Relaxed structures: PbO2

In PbO2, a fraction x of the Pb atoms was replaced by Hf. Every composition used one cell of 12 atoms with 4 of these sites, and the atoms and the lattice relaxed.

PbO2 (P42/mnm), relaxed in PBEsol0 (our DFT code):
{"group": "P4_2/mnm", "cell": {"a": 4.926, "c": 3.332}, "sites": [["O", "4f", 0.1925, 0.8075, 0.5], ["Pb", "2a", 0, 0, 0]]}

HfPb3O8 (Immm), relaxed in r2SCAN (our DFT code):
{"group": "Immm", "cell": {"a": 6.733, "b": 6.977, "c": 6.986}, "sites": [["Hf", "2a", 0, 0, 0], ["O", "4i", 0, 0, 0.3001], ["O", "4j", 0, 0.5, 0.1949], ["O", "8n", 0.2404, 0.1903, 0], ["Pb", "2b", 0, 0.5, 0.5], ["Pb", "4f", 0.2474, 0, 0.5]]}

HfPb3O8 (Immm), relaxed in PBEsol (our DFT code):
{"group": "Immm", "cell": {"a": 6.74, "b": 6.984, "c": 6.994}, "sites": [["Hf", "2a", 0, 0, 0], ["O", "4i", 0, 0, 0.2996], ["O", "4j", 0, 0.5, 0.1946], ["O", "8n", 0.2395, 0.1897, 0], ["Pb", "2b", 0, 0.5, 0.5], ["Pb", "4f", 0.2471, 0, 0.5]]}

HfPb3O8 (Immm), relaxed in SCAN+rVV10 (VASP):
{"group": "Immm", "cell": {"a": 6.724, "b": 6.941, "c": 6.949}, "sites": [["Hf", "2a", 0, 0, 0], ["O", "4i", 0, 0, 0.2991], ["O", "4j", 0, 0.5, 0.1953], ["O", "8n", 0.2386, 0.19, 0], ["Pb", "2b", 0, 0.5, 0.5], ["Pb", "4f", 0.2472, 0, 0.5]]}

HfPb3O8 (Immm), relaxed in r2SCAN+rVV10 (our DFT code):
{"group": "Immm", "cell": {"a": 6.728, "b": 6.947, "c": 6.958}, "sites": [["Hf", "2a", 0, 0, 0], ["O", "4i", 0, 0, 0.3002], ["O", "4j", 0, 0.5, 0.195], ["O", "8n", 0.2404, 0.1906, 0], ["Pb", "2b", 0, 0.5, 0.5], ["Pb", "4f", 0.2473, 0, 0.5]]}

HfPb3O8 (Immm), relaxed in PBEsol0 (our DFT code):
{"group": "Immm", "cell": {"a": 6.643, "b": 6.896, "c": 6.904}, "sites": [["Hf", "2a", 0, 0, 0], ["O", "4i", 0, 0, 0.3015], ["O", "4j", 0, 0.5, 0.1947], ["O", "8n", 0.2424, 0.1912, 0], ["Pb", "2b", 0, 0.5, 0.5], ["Pb", "4f", 0.2477, 0, 0.5]]}

HfPb3O8 (Immm), relaxed in HSE06 (VASP):
{"group": "Immm", "cell": {"a": 6.677, "b": 6.954, "c": 6.958}, "sites": [["Hf", "2a", 0, 0, 0], ["O", "4i", 0, 0, 0.3005], ["O", "4j", 0, 0.5, 0.1949], ["O", "8n", 0.2408, 0.1905, 0], ["Pb", "2b", 0, 0.5, 0.5], ["Pb", "4f", 0.2477, 0, 0.5]]}

HfPbO4 (I41md), relaxed in r2SCAN (our DFT code) (doubtful):
{"group": "I4_1md", "cell": {"a": 6.917, "c": 6.669}, "sites": [["Hf", "4a", 0, 0, 0.754], ["O", "8b", 0, 0.1925, 0.5093], ["O", "8b", 0, 0.1974, 0.9898], ["Pb", "4a", 0, 0, 0.2478]]}

HfPbO4 (I41md), relaxed in PBEsol (our DFT code):
{"group": "I4_1md", "cell": {"a": 6.916, "c": 6.669}, "sites": [["Hf", "4a", 0, 0, 0.7546], ["O", "8b", 0, 0.1918, 0.5101], ["O", "8b", 0, 0.1977, 0.9889], ["Pb", "4a", 0, 0, 0.2475]]}

HfPbO4 (I41md), relaxed in SCAN+rVV10 (VASP):
{"group": "I4_1md", "cell": {"a": 6.872, "c": 6.643}, "sites": [["Hf", "4a", 0, 0, 0.7547], ["O", "8b", 0, 0.1924, 0.5108], ["O", "8b", 0, 0.1981, 0.9879], ["Pb", "4a", 0, 0, 0.2479]]}

HfPbO4 (I41md), relaxed in r2SCAN+rVV10 (our DFT code):
{"group": "I4_1md", "cell": {"a": 6.892, "c": 6.663}, "sites": [["Hf", "4a", 0, 0, 0.754], ["O", "8b", 0, 0.1927, 0.5092], ["O", "8b", 0, 0.1974, 0.9899], ["Pb", "4a", 0, 0, 0.2478]]}

HfPbO4 (I41md), relaxed in PBEsol0 (our DFT code):
{"group": "I4_1md", "cell": {"a": 6.85, "c": 6.596}, "sites": [["Hf", "4a", 0, 0, 0.7534], ["O", "8b", 0, 0.1932, 0.5073], ["O", "8b", 0, 0.1969, 0.992], ["Pb", "4a", 0, 0, 0.248]]}

HfPbO4 (I41md), relaxed in HSE06 (VASP):
{"group": "I4_1md", "cell": {"a": 6.889, "c": 6.617}, "sites": [["Hf", "4a", 0, 0, 0.7535], ["O", "8b", 0, 0.1928, 0.5089], ["O", "8b", 0, 0.1974, 0.9903], ["Pb", "4a", 0, 0, 0.248]]}

Hf3PbO8 (Immm), relaxed in r2SCAN (our DFT code):
{"group": "Immm", "cell": {"a": 6.53, "b": 6.873, "c": 6.914}, "sites": [["Hf", "2d", 0, 0.5, 0], ["Hf", "4e", 0.2473, 0, 0], ["O", "4g", 0, 0.1935, 0], ["O", "4h", 0, 0.3111, 0.5], ["O", "8m", 0.2407, 0.5, 0.1989], ["Pb", "2c", 0, 0, 0.5]]}

Hf3PbO8 (Immm), relaxed in PBEsol (our DFT code):
{"group": "Immm", "cell": {"a": 6.515, "b": 6.867, "c": 6.913}, "sites": [["Hf", "2d", 0, 0.5, 0], ["Hf", "4e", 0.247, 0, 0], ["O", "4g", 0, 0.1935, 0], ["O", "4h", 0, 0.3119, 0.5], ["O", "8m", 0.2399, 0.5, 0.1994], ["Pb", "2c", 0, 0, 0.5]]}

Hf3PbO8 (Immm), relaxed in SCAN+rVV10 (VASP):
{"group": "Immm", "cell": {"a": 6.487, "b": 6.82, "c": 6.864}, "sites": [["Hf", "2d", 0, 0.5, 0], ["Hf", "4e", 0.2471, 0, 0], ["O", "4g", 0, 0.1935, 0], ["O", "4h", 0, 0.3119, 0.5], ["O", "8m", 0.2391, 0.5, 0.1998], ["Pb", "2c", 0, 0, 0.5]]}

Hf3PbO8 (Immm), relaxed in r2SCAN+rVV10 (our DFT code):
{"group": "Immm", "cell": {"a": 6.522, "b": 6.851, "c": 6.893}, "sites": [["Hf", "2d", 0, 0.5, 0], ["Hf", "4e", 0.2473, 0, 0], ["O", "4g", 0, 0.1937, 0], ["O", "4h", 0, 0.3109, 0.5], ["O", "8m", 0.2409, 0.5, 0.199], ["Pb", "2c", 0, 0, 0.5]]}

Hf3PbO8 (Immm), relaxed in PBEsol0 (our DFT code):
{"group": "Immm", "cell": {"a": 6.483, "b": 6.813, "c": 6.855}, "sites": [["Hf", "2d", 0, 0.5, 0], ["Hf", "4e", 0.2477, 0, 0], ["O", "4g", 0, 0.1936, 0], ["O", "4h", 0, 0.31, 0.5], ["O", "8m", 0.2427, 0.5, 0.198], ["Pb", "2c", 0, 0, 0.5]]}

Hf3PbO8 (Immm), relaxed in HSE06 (VASP):
{"group": "Immm", "cell": {"a": 6.491, "b": 6.841, "c": 6.881}, "sites": [["Hf", "2d", 0, 0.5, 0], ["Hf", "4e", 0.2476, 0, 0], ["O", "4g", 0, 0.1933, 0], ["O", "4h", 0, 0.3111, 0.5], ["O", "8m", 0.2411, 0.5, 0.1987], ["Pb", "2c", 0, 0, 0.5]]}

HfO2 (P42/mnm), relaxed in SCAN+rVV10 (VASP):
{"group": "P4_2/mnm", "cell": {"a": 4.794, "c": 3.193}, "sites": [["Hf", "2a", 0, 0, 0], ["O", "4f", 0.195, 0.805, 0.5]]}

HfO2 (P42/mnm), relaxed in PBEsol0 (our DFT code):
{"group": "P4_2/mnm", "cell": {"a": 4.804, "c": 3.206}, "sites": [["Hf", "2a", 0, 0, 0], ["O", "4f", 0.1946, 0.8054, 0.5]]}

HfO2 (P42/mnm), relaxed in HSE06 (VASP):
{"group": "P4_2/mnm", "cell": {"a": 4.813, "c": 3.204}, "sites": [["Hf", "2a", 0, 0, 0], ["O", "4f", 0.1945, 0.8055, 0.5]]}
